Relaxed structures from a DFT study of Al on C's site in C (Fd-3m)

They can include metastable forms and reference structures, such as a clean host or a free molecule. Learned potentials proposed many of the starting structures, and made any amorphous part.

A periodic cell (AlC127, charge -1), relaxed in r2SCAN:
128
Lattice="7.1195 -7.1195 0 7.1195 0 7.1195 0 -7.1195 7.1195" pbc="T T T"
C 4.875 -3.984 1.328
C 3.134 -2.244 1.328
C 6.548 -5.656 1.462
C 1.463 -0.571 1.46
C 3.997 -4.892 2.226
C 2.225 -3.12 2.226
C 7.586 -8.481 2.252
C 5.755 -6.652 2.252
C 6.676 -7.562 3.117
C 4.875 -5.79 3.134
C 8.453 -5.785 3.118
C 3.113 -4.006 3.113
C 6.681 -3.985 3.134
C 1.329 -2.243 3.133
C 4.896 -2.223 3.113
C 3.134 -0.438 3.133
C 7.568 -10.234 4.004
C 5.785 -8.453 4.005
C 9.345 -8.456 4.01
C 4.003 -6.67 4.004
C 7.563 -6.674 4.006
C 2.225 -4.892 3.998
C 5.781 -4.892 4.01
C 4.003 -3.114 4.004
C 6.675 -9.344 4.894
C 4.896 -7.564 4.894
C 8.455 -7.564 4.896
C 3.134 -5.79 4.875
C 6.675 -5.784 4.896
C 10.235 -5.784 4.894
C 1.329 -3.985 4.875
C 4.896 -4.006 4.895
C 8.455 -4.005 4.894
C 3.113 -2.223 4.895
C 6.681 -2.244 4.874
C 4.875 -0.438 4.874
C 7.585 -11.986 5.756
C 5.785 -10.233 5.785
C 9.345 -10.228 5.782
C 4.004 -8.452 5.785
C 7.563 -8.453 5.784
C 11.117 -8.456 5.782
C 2.252 -6.652 5.756
C 5.784 -6.674 5.784
C 9.342 -6.674 5.785
C 4.009 -4.892 5.782
C 7.563 -4.895 5.784
C 5.781 -3.12 5.782
C 1.463 -5.658 6.548
C 6.548 -0.573 6.545
C 6.677 -11.12 6.676
C 4.895 -9.343 6.674
C 8.455 -9.342 6.674
C 3.119 -7.563 6.675
C 6.675 -7.564 6.674
C 10.233 -7.564 6.674
C 4.897 -5.784 6.674
C 8.455 -5.784 6.674
C 12.011 -5.786 6.675
C 3.134 -3.986 6.68
C 6.675 -4.006 6.673
C 10.234 -4.004 6.674
C 4.875 -2.244 6.68
C 8.454 -2.229 6.675
C 9.371 -11.985 7.542
C 12.874 -8.483 7.542
Al 7.559 -13.794 7.563
C 5.754 -11.985 7.585
C 4.003 -10.234 7.568
C 7.563 -10.231 7.564
C 11.123 -10.234 7.559
C 2.252 -8.482 7.586
C 5.784 -8.453 7.564
C 9.342 -8.453 7.564
C 4.006 -6.674 7.564
C 7.563 -6.674 7.563
C 11.121 -6.674 7.564
C 5.784 -4.895 7.563
C 9.342 -4.895 7.564
C 7.563 -3.116 7.564
C 8.453 -11.12 8.452
C 6.675 -9.342 8.454
C 10.235 -9.344 8.453
C 4.897 -7.564 8.454
C 8.455 -7.564 8.454
C 12.011 -7.562 8.452
C 3.119 -5.785 8.452
C 6.675 -5.784 8.453
C 10.232 -5.784 8.454
C 4.896 -4.004 8.454
C 8.455 -4.006 8.453
C 6.677 -2.228 8.452
C 11.124 -12.015 9.342
C 5.781 -10.227 9.346
C 9.342 -10.233 9.342
C 12.905 -10.234 9.342
C 4.009 -8.456 9.345
C 7.563 -8.453 9.343
C 11.122 -8.453 9.342
C 5.784 -6.674 9.342
C 9.342 -6.674 9.343
C 7.563 -4.895 9.342
C 9.371 -13.816 9.372
C 7.542 -11.984 9.373
C 10.234 -11.124 10.232
C 8.455 -9.344 10.233
C 12.016 -9.343 10.232
C 6.675 -7.564 10.231
C 10.235 -7.564 10.233
C 4.895 -5.784 10.233
C 8.455 -5.784 10.231
C 6.676 -4.004 10.233
C 11.122 -13.798 11.124
C 9.342 -12.015 11.124
C 12.905 -12.015 11.123
C 7.559 -10.234 11.123
C 11.123 -10.234 11.123
C 5.781 -8.456 11.117
C 9.342 -8.452 11.122
C 7.563 -6.674 11.121
C 12.016 -11.125 12.014
C 10.234 -9.343 12.014
C 8.453 -7.563 12.009
C 6.677 -5.786 12.01
C 12.874 -13.815 12.874
C 11.123 -12.015 12.905
C 9.342 -10.235 12.904
C 7.542 -8.483 12.873

A periodic cell (AlC127, charge +1, atomic moments summing to 1.5 μB), relaxed in r2SCAN:
128
Lattice="7.1195 -7.1195 0 7.1195 0 7.1195 0 -7.1195 7.1195" pbc="T T T"
C 4.873 -3.983 1.338
C 3.134 -2.244 1.337
C 6.526 -5.642 1.478
C 1.453 -0.578 1.471
C 5.763 -6.669 2.248
C 4 -4.893 2.225
C 2.226 -3.121 2.226
C 7.581 -8.486 2.257
C 6.677 -7.566 3.125
C 4.873 -5.781 3.136
C 8.455 -5.788 3.123
C 3.113 -4.005 3.113
C 6.668 -3.985 3.134
C 1.334 -2.248 3.138
C 4.895 -2.224 3.113
C 3.135 -0.446 3.135
C 7.566 -10.234 4.004
C 5.783 -8.455 4.007
C 9.346 -8.456 4.011
C 4.005 -6.674 4.003
C 7.565 -6.676 4.009
C 2.226 -4.892 3.997
C 5.783 -4.893 4.011
C 4.005 -3.114 4.004
C 6.675 -9.344 4.895
C 4.895 -7.563 4.895
C 8.455 -7.565 4.899
C 3.134 -5.782 4.873
C 6.675 -5.785 4.898
C 10.234 -5.784 4.895
C 1.334 -3.981 4.87
C 4.894 -4.005 4.895
C 8.455 -4.006 4.896
C 3.113 -2.224 4.894
C 6.668 -2.244 4.873
C 4.873 -0.447 4.872
C 7.58 -11.982 5.751
C 5.783 -10.231 5.783
C 9.346 -10.227 5.782
C 4.005 -8.453 5.784
C 7.563 -8.453 5.785
C 11.119 -8.455 5.782
C 2.249 -6.657 5.757
C 5.784 -6.674 5.785
C 9.343 -6.674 5.785
C 4.011 -4.892 5.782
C 7.564 -4.896 5.785
C 5.784 -3.12 5.783
C 1.453 -5.65 6.537
C 6.526 -0.586 6.529
C 6.678 -11.113 6.671
C 4.895 -9.342 6.674
C 8.455 -9.34 6.673
C 3.119 -7.562 6.676
C 6.675 -7.563 6.674
C 10.23 -7.565 6.674
C 4.896 -5.784 6.674
C 8.454 -5.785 6.674
C 12.004 -5.785 6.674
C 3.133 -3.985 6.671
C 6.675 -4.008 6.675
C 10.234 -4.005 6.674
C 4.873 -2.246 6.67
C 8.454 -2.233 6.678
C 9.368 -11.989 7.549
Al 7.568 -13.794 7.563
C 5.764 -11.99 7.568
C 4.005 -10.235 7.562
C 7.564 -10.228 7.563
C 11.125 -10.234 7.565
C 2.248 -8.479 7.579
C 5.785 -8.453 7.563
C 9.343 -8.453 7.564
C 12.884 -8.477 7.559
C 4.006 -6.674 7.564
C 7.564 -6.674 7.563
C 11.12 -6.674 7.564
C 5.784 -4.895 7.563
C 9.343 -4.895 7.563
C 7.564 -3.119 7.565
C 8.454 -11.115 8.449
C 6.675 -9.34 8.453
C 10.234 -9.343 8.452
C 4.897 -7.564 8.453
C 8.454 -7.563 8.452
C 12.003 -7.563 8.453
C 3.119 -5.787 8.452
C 6.674 -5.785 8.453
C 10.23 -5.784 8.454
C 4.895 -4.006 8.453
C 8.455 -4.008 8.454
C 6.678 -2.234 8.456
C 11.124 -12.015 9.343
C 5.784 -10.228 9.344
C 9.344 -10.232 9.343
C 12.903 -10.237 9.344
C 4.011 -8.456 9.345
C 7.564 -8.452 9.342
C 11.121 -8.455 9.345
C 5.784 -6.674 9.341
C 9.343 -6.675 9.342
C 7.563 -4.895 9.342
C 9.369 -13.811 9.37
C 7.561 -11.993 9.364
C 10.233 -11.124 10.232
C 8.455 -9.343 10.232
C 12.015 -9.344 10.234
C 6.675 -7.563 10.229
C 10.234 -7.563 10.232
C 4.895 -5.785 10.232
C 8.455 -5.783 10.228
C 6.675 -4.005 10.233
C 11.124 -13.793 11.124
C 9.344 -12.014 11.125
C 12.903 -12.013 11.12
C 7.569 -10.234 11.123
C 11.123 -10.233 11.123
C 5.784 -8.455 11.117
C 9.344 -8.453 11.121
C 7.564 -6.673 11.117
C 12.015 -11.123 12.013
C 10.233 -9.343 12.014
C 8.454 -7.56 12.004
C 6.678 -5.782 12.001
C 12.882 -13.799 12.878
C 11.122 -12.012 12.902
C 9.344 -10.235 12.903
C 7.561 -8.474 12.882

A periodic cell (AlC127, charge +3), relaxed in r2SCAN:
128
Lattice="7.1195 -7.1195 0 7.1195 0 7.1195 0 -7.1195 7.1195" pbc="T T T"
C 3.136 -2.243 1.35
C 4.872 -3.975 1.353
C 6.527 -5.631 1.491
C 1.463 -0.587 1.488
C 5.779 -6.669 2.247
C 4.008 -4.891 2.228
C 2.232 -3.118 2.229
C 7.582 -8.48 2.258
C 6.679 -7.562 3.135
C 4.872 -5.768 3.144
C 8.455 -5.783 3.134
C 3.114 -4 3.118
C 6.661 -3.977 3.143
C 1.339 -2.248 3.146
C 4.893 -2.22 3.117
C 3.137 -0.449 3.144
C 7.567 -10.23 4.009
C 5.789 -8.452 4.013
C 9.352 -8.453 4.015
C 4.013 -6.676 4.007
C 7.57 -6.672 4.016
C 2.232 -4.889 4.001
C 5.79 -4.89 4.015
C 4.013 -3.111 4.008
C 6.676 -9.338 4.901
C 4.898 -7.56 4.902
C 8.457 -7.562 4.905
C 3.137 -5.772 4.873
C 6.676 -5.781 4.906
C 10.236 -5.781 4.901
C 1.339 -3.974 4.87
C 4.894 -4.002 4.9
C 8.456 -4.003 4.901
C 3.114 -2.222 4.898
C 6.66 -2.244 4.874
C 4.873 -0.454 4.873
C 7.582 -11.981 5.759
C 5.789 -10.227 5.787
C 9.352 -10.225 5.787
C 11.127 -8.451 5.788
C 4.011 -8.45 5.788
C 7.57 -8.449 5.791
C 2.251 -6.661 5.764
C 5.791 -6.67 5.791
C 9.351 -6.67 5.79
C 4.015 -4.89 5.788
C 7.57 -4.893 5.79
C 5.791 -3.118 5.788
C 1.463 -5.635 6.528
C 6.527 -0.591 6.526
C 6.679 -11.106 6.677
C 4.897 -9.337 6.678
C 8.457 -9.335 6.678
C 3.122 -7.557 6.681
C 6.676 -7.56 6.679
C 10.231 -7.56 6.679
C 4.898 -5.781 6.679
C 8.456 -5.782 6.68
C 12.006 -5.782 6.679
C 3.135 -3.98 6.668
C 6.677 -4.008 6.68
C 10.236 -4.003 6.678
C 4.873 -2.247 6.663
C 8.455 -2.234 6.68
Al 7.572 -13.791 7.568
C 5.78 -11.994 7.568
C 9.368 -11.989 7.563
C 4.013 -10.232 7.56
C 7.569 -10.223 7.568
C 11.132 -10.229 7.575
C 2.25 -8.473 7.574
C 12.9 -8.467 7.569
C 5.791 -8.448 7.568
C 9.35 -8.449 7.569
C 4.014 -6.671 7.568
C 7.57 -6.67 7.568
C 11.13 -6.671 7.568
C 5.79 -4.893 7.569
C 9.351 -4.892 7.567
C 7.569 -3.117 7.568
C 8.454 -11.107 8.456
C 6.676 -9.334 8.457
C 10.236 -9.339 8.458
C 4.899 -7.561 8.458
C 8.456 -7.559 8.456
C 12.006 -7.56 8.457
C 3.122 -5.785 8.456
C 6.676 -5.782 8.457
C 10.232 -5.782 8.456
C 4.897 -4.003 8.458
C 8.456 -4.006 8.458
C 6.679 -2.236 8.46
C 11.13 -12.011 9.348
C 5.791 -10.224 9.349
C 9.351 -10.227 9.349
C 4.016 -8.451 9.349
C 7.571 -8.449 9.346
C 5.79 -6.67 9.346
C 9.351 -6.671 9.346
C 7.57 -4.892 9.346
C 9.37 -13.8 9.372
C 7.571 -11.992 9.367
C 12.908 -10.234 9.35
C 11.129 -8.452 9.35
C 10.235 -11.121 10.238
C 8.456 -9.339 10.236
C 12.017 -9.34 10.239
C 6.676 -7.56 10.23
C 10.236 -7.56 10.235
C 4.897 -5.781 10.235
C 8.456 -5.781 10.23
C 6.676 -4.002 10.236
C 11.132 -13.785 11.13
C 9.351 -12.01 11.131
C 12.908 -12.008 11.123
C 7.579 -10.23 11.128
C 11.129 -10.23 11.128
C 5.791 -8.451 11.12
C 9.352 -8.451 11.124
C 7.569 -6.67 11.121
C 12.017 -11.119 12.017
C 10.236 -9.34 12.018
C 8.455 -7.559 12.002
C 6.678 -5.779 12.001
C 12.898 -13.791 12.889
C 11.128 -12.009 12.905
C 9.351 -10.233 12.906
C 7.571 -8.469 12.889

A periodic cell (AlC127, charge +3, atomic moments summing to 1.5 μB), relaxed in r2SCAN:
128
Lattice="7.1195 -7.1195 0 7.1195 0 7.1195 0 -7.1195 7.1195" pbc="T T T"
C 4.866 -3.982 1.344
C 3.132 -2.247 1.346
C 6.534 -5.645 1.478
C 1.486 -0.599 1.492
C 7.571 -8.476 2.248
C 5.767 -6.665 2.247
C 4 -4.892 2.227
C 2.227 -3.12 2.226
C 6.673 -7.561 3.128
C 4.866 -5.776 3.138
C 8.451 -5.784 3.129
C 3.108 -4.004 3.114
C 6.657 -3.983 3.136
C 1.335 -2.248 3.139
C 4.89 -2.224 3.114
C 3.131 -0.455 3.136
C 7.565 -10.234 4.004
C 5.785 -8.455 4.007
C 9.346 -8.455 4.01
C 4.004 -6.678 4.004
C 7.565 -6.674 4.011
C 2.226 -4.893 3.998
C 5.785 -4.894 4.01
C 4.008 -3.114 4.004
C 6.671 -9.342 4.896
C 4.893 -7.563 4.896
C 8.451 -7.564 4.9
C 3.131 -5.774 4.872
C 6.672 -5.784 4.9
C 10.23 -5.784 4.896
C 1.335 -3.98 4.869
C 4.89 -4.005 4.894
C 8.452 -4.006 4.896
C 3.108 -2.225 4.894
C 6.657 -2.246 4.871
C 4.866 -0.452 4.869
C 7.571 -11.991 5.759
C 5.785 -10.232 5.783
C 9.346 -10.228 5.782
C 4.01 -8.456 5.782
C 7.565 -8.453 5.785
C 11.12 -8.456 5.781
C 2.249 -6.675 5.76
C 5.787 -6.674 5.785
C 9.345 -6.674 5.785
C 4.012 -4.893 5.782
C 7.566 -4.895 5.786
C 5.785 -3.12 5.783
C 1.486 -5.629 6.515
C 6.534 -0.584 6.529
C 6.673 -11.112 6.677
C 4.893 -9.343 6.675
C 8.451 -9.338 6.675
C 3.125 -7.562 6.675
C 6.671 -7.563 6.675
C 10.226 -7.564 6.674
C 4.896 -5.784 6.673
C 8.45 -5.785 6.675
C 12 -5.786 6.675
C 3.132 -3.982 6.662
C 6.672 -4.009 6.673
C 10.23 -4.007 6.673
C 4.867 -2.247 6.663
C 8.45 -2.237 6.673
Al 7.574 -13.794 7.563
C 5.768 -11.994 7.57
C 9.368 -11.992 7.564
C 4.004 -10.234 7.559
C 7.566 -10.228 7.563
C 11.124 -10.233 7.568
C 2.249 -8.475 7.563
C 5.787 -8.454 7.563
C 9.345 -8.453 7.564
C 12.888 -8.474 7.557
C 4.014 -6.674 7.564
C 7.567 -6.674 7.564
C 11.123 -6.674 7.564
C 5.787 -4.895 7.564
C 9.345 -4.895 7.564
C 7.566 -3.12 7.564
C 8.45 -11.11 8.454
C 6.672 -9.339 8.454
C 10.23 -9.341 8.454
C 4.897 -7.564 8.454
C 8.45 -7.563 8.452
C 12 -7.562 8.453
C 3.125 -5.786 8.451
C 6.671 -5.785 8.452
C 10.226 -5.784 8.453
C 4.893 -4.006 8.452
C 8.45 -4.01 8.453
C 6.674 -2.236 8.45
C 11.129 -12.012 9.345
C 5.785 -10.228 9.344
C 9.348 -10.23 9.345
C 12.905 -10.236 9.344
C 4.012 -8.455 9.345
C 7.566 -8.453 9.341
C 11.123 -8.455 9.345
C 5.787 -6.674 9.342
C 9.345 -6.674 9.341
C 7.566 -4.895 9.342
C 9.369 -13.793 9.367
C 7.568 -11.993 9.365
C 10.232 -11.123 10.233
C 8.452 -9.342 10.232
C 12.013 -9.343 10.233
C 6.672 -7.564 10.227
C 10.23 -7.563 10.231
C 4.893 -5.785 10.232
C 8.451 -5.785 10.227
C 6.671 -4.005 10.231
C 11.124 -13.789 11.123
C 9.348 -12.012 11.127
C 12.904 -12.012 11.12
C 7.576 -10.234 11.123
C 11.127 -10.233 11.123
C 5.785 -8.454 11.117
C 9.348 -8.456 11.119
C 7.565 -6.674 11.116
C 12.012 -11.124 12.013
C 10.232 -9.344 12.013
C 8.451 -7.565 11.998
C 6.673 -5.787 12
C 12.886 -13.802 12.88
C 11.124 -12.013 12.902
C 9.348 -10.237 12.902
C 7.568 -8.474 12.881

A periodic cell (AlC127, atomic moments summing to 0.8 μB), relaxed in r2SCAN:
128
Lattice="7.1195 -7.1195 0 7.1195 0 7.1195 0 -7.1195 7.1195" pbc="T T T"
C 4.87 -3.982 1.331
C 3.133 -2.241 1.329
C 6.524 -5.655 1.462
C 1.451 -0.564 1.457
C 5.755 -6.66 2.249
C 3.996 -4.89 2.226
C 2.225 -3.118 2.225
C 7.587 -8.482 2.253
C 6.677 -7.564 3.118
C 4.87 -5.785 3.134
C 8.455 -5.79 3.117
C 3.109 -4.003 3.113
C 6.669 -3.988 3.129
C 1.327 -2.243 3.133
C 4.893 -2.221 3.112
C 3.133 -0.439 3.132
C 7.569 -10.233 4.003
C 5.784 -8.452 4.004
C 9.345 -8.456 4.008
C 4.003 -6.67 4.002
C 7.563 -6.675 4.006
C 2.225 -4.891 3.998
C 5.781 -4.892 4.008
C 4.004 -3.113 4.003
C 6.675 -9.343 4.893
C 4.895 -7.562 4.893
C 8.455 -7.564 4.895
C 3.133 -5.787 4.875
C 6.675 -5.782 4.895
C 10.232 -5.783 4.892
C 1.327 -3.984 4.873
C 4.893 -4.003 4.895
C 8.453 -4.004 4.893
C 3.11 -2.223 4.894
C 6.669 -2.237 4.878
C 4.87 -0.44 4.872
C 7.586 -11.983 5.753
C 5.784 -10.231 5.783
C 9.345 -10.228 5.78
C 4.006 -8.451 5.784
C 7.563 -8.453 5.783
C 11.116 -8.455 5.78
C 5.785 -6.673 5.783
C 9.341 -6.673 5.784
C 2.255 -6.649 5.755
C 4.01 -4.891 5.781
C 7.562 -4.893 5.784
C 5.782 -3.117 5.784
C 6.524 -0.57 6.545
C 1.451 -5.661 6.55
C 6.677 -11.117 6.672
C 4.894 -9.343 6.673
C 8.454 -9.341 6.671
C 3.12 -7.561 6.675
C 6.674 -7.563 6.672
C 10.229 -7.564 6.672
C 4.897 -5.783 6.672
C 8.453 -5.783 6.673
C 12.001 -5.783 6.673
C 3.133 -3.985 6.677
C 6.673 -4.005 6.674
C 10.232 -4.002 6.673
C 4.87 -2.244 6.676
C 8.456 -2.226 6.679
C 9.374 -11.985 7.54
Al 7.574 -13.793 7.562
C 5.756 -11.988 7.574
C 4.003 -10.234 7.565
C 7.563 -10.23 7.561
C 11.123 -10.232 7.56
C 2.255 -8.48 7.586
C 5.784 -8.452 7.562
C 9.34 -8.452 7.563
C 12.875 -8.478 7.551
C 4.008 -6.673 7.563
C 7.562 -6.673 7.563
C 11.116 -6.673 7.563
C 5.783 -4.894 7.564
C 9.341 -4.893 7.562
C 7.563 -3.115 7.563
C 8.455 -11.119 8.446
C 6.674 -9.341 8.453
C 10.232 -9.343 8.452
C 4.897 -7.564 8.453
C 8.452 -7.562 8.452
C 12 -7.563 8.453
C 3.12 -5.785 8.45
C 6.674 -5.783 8.453
C 10.228 -5.782 8.454
C 4.895 -4.003 8.453
C 8.454 -4.005 8.454
C 6.677 -2.229 8.454
C 11.124 -12.014 9.341
C 5.781 -10.228 9.343
C 9.342 -10.232 9.341
C 12.903 -10.233 9.343
C 4.01 -8.454 9.345
C 7.562 -8.451 9.342
C 11.118 -8.453 9.344
C 5.783 -6.672 9.342
C 9.34 -6.673 9.342
C 7.562 -4.893 9.342
C 9.375 -13.817 9.371
C 7.559 -11.998 9.357
C 10.233 -11.124 10.232
C 8.453 -9.342 10.231
C 12.014 -9.342 10.232
C 6.673 -7.562 10.23
C 10.232 -7.561 10.233
C 4.894 -5.782 10.233
C 8.453 -5.782 10.231
C 6.675 -4.003 10.233
C 11.123 -13.795 11.123
C 9.342 -12.014 11.122
C 12.903 -12.012 11.121
C 7.566 -10.232 11.123
C 11.122 -10.232 11.123
C 5.781 -8.452 11.118
C 9.341 -8.452 11.122
C 7.563 -6.672 11.12
C 12.013 -11.123 12.013
C 10.232 -9.341 12.015
C 8.456 -7.557 12.009
C 6.677 -5.782 12.006
C 12.875 -13.805 12.877
C 11.118 -12.012 12.902
C 9.341 -10.233 12.903
C 7.559 -8.466 12.888

A periodic cell (AlC127, charge +2, atomic moments summing to 2.3 μB), relaxed in r2SCAN:
128
Lattice="7.1195 -7.1195 0 7.1195 0 7.1195 0 -7.1195 7.1195" pbc="T T T"
C 4.872 -3.983 1.341
C 3.135 -2.247 1.345
C 6.538 -5.645 1.477
C 1.485 -0.597 1.489
C 7.569 -8.477 2.249
C 5.76 -6.666 2.25
C 3.999 -4.894 2.225
C 2.225 -3.121 2.226
C 6.675 -7.562 3.127
C 4.871 -5.78 3.137
C 8.452 -5.784 3.128
C 3.114 -4.005 3.113
C 6.667 -3.982 3.137
C 1.34 -2.248 3.138
C 4.895 -2.225 3.114
C 3.134 -0.455 3.135
C 7.564 -10.234 4.004
C 5.783 -8.456 4.007
C 9.344 -8.455 4.011
C 4.002 -6.677 4.006
C 7.563 -6.674 4.011
C 2.225 -4.893 3.997
C 5.782 -4.893 4.01
C 4.004 -3.114 4.004
C 6.674 -9.343 4.895
C 4.896 -7.563 4.896
C 8.454 -7.564 4.9
C 3.133 -5.774 4.873
C 6.674 -5.784 4.899
C 10.233 -5.784 4.896
C 1.34 -3.981 4.87
C 4.895 -4.004 4.893
C 8.454 -4.006 4.896
C 3.114 -2.223 4.894
C 6.667 -2.246 4.871
C 4.871 -0.448 4.87
C 7.568 -11.991 5.759
C 5.783 -10.231 5.782
C 9.345 -10.227 5.781
C 4.007 -8.456 5.782
C 7.563 -8.454 5.785
C 11.118 -8.454 5.782
C 2.245 -6.674 5.761
C 5.786 -6.674 5.785
C 9.343 -6.673 5.785
C 4.011 -4.893 5.782
C 7.564 -4.896 5.786
C 5.783 -3.12 5.783
C 1.485 -5.632 6.518
C 6.538 -0.583 6.53
C 6.675 -11.112 6.676
C 4.896 -9.342 6.675
C 8.454 -9.338 6.674
C 3.126 -7.563 6.675
C 6.674 -7.563 6.674
C 10.229 -7.564 6.674
C 4.898 -5.784 6.674
C 8.453 -5.785 6.675
C 12.003 -5.786 6.675
C 3.134 -3.982 6.663
C 6.674 -4.009 6.673
C 10.233 -4.006 6.674
C 4.872 -2.246 6.667
C 8.451 -2.238 6.673
Al 7.567 -13.794 7.563
C 5.761 -11.99 7.57
C 9.364 -11.993 7.563
C 4.002 -10.232 7.56
C 7.564 -10.228 7.563
C 11.122 -10.236 7.567
C 2.245 -8.475 7.565
C 5.786 -8.453 7.563
C 9.343 -8.453 7.564
C 12.881 -8.477 7.557
C 4.011 -6.674 7.564
C 7.563 -6.674 7.563
C 11.119 -6.674 7.564
C 5.786 -4.895 7.563
C 9.343 -4.895 7.563
C 7.564 -3.12 7.564
C 8.451 -11.11 8.454
C 6.674 -9.339 8.454
C 10.233 -9.342 8.453
C 4.898 -7.564 8.454
C 8.453 -7.562 8.452
C 12.003 -7.562 8.452
C 3.126 -5.786 8.452
C 6.674 -5.785 8.453
C 10.229 -5.784 8.453
C 4.896 -4.006 8.453
C 8.454 -4.01 8.453
C 6.675 -2.236 8.451
C 11.127 -12.012 9.345
C 5.783 -10.228 9.345
C 9.346 -10.23 9.345
C 12.903 -10.236 9.345
C 4.011 -8.455 9.345
C 7.565 -8.452 9.341
C 11.121 -8.455 9.344
C 5.785 -6.674 9.342
C 9.343 -6.675 9.342
C 7.563 -4.894 9.342
C 9.365 -13.794 9.366
C 7.558 -11.988 9.37
C 10.233 -11.124 10.233
C 8.453 -9.342 10.231
C 12.014 -9.344 10.233
C 6.674 -7.564 10.228
C 10.233 -7.563 10.232
C 4.895 -5.785 10.232
C 8.454 -5.784 10.227
C 6.674 -4.005 10.232
C 11.121 -13.79 11.121
C 9.345 -12.012 11.128
C 12.903 -12.012 11.12
C 7.569 -10.234 11.123
C 11.123 -10.233 11.123
C 5.782 -8.455 11.117
C 9.345 -8.455 11.118
C 7.563 -6.674 11.116
C 12.014 -11.124 12.013
C 10.233 -9.343 12.013
C 8.451 -7.565 11.999
C 6.675 -5.786 12
C 12.879 -13.801 12.877
C 11.122 -12.012 12.902
C 9.345 -10.237 12.902
C 7.558 -8.48 12.876
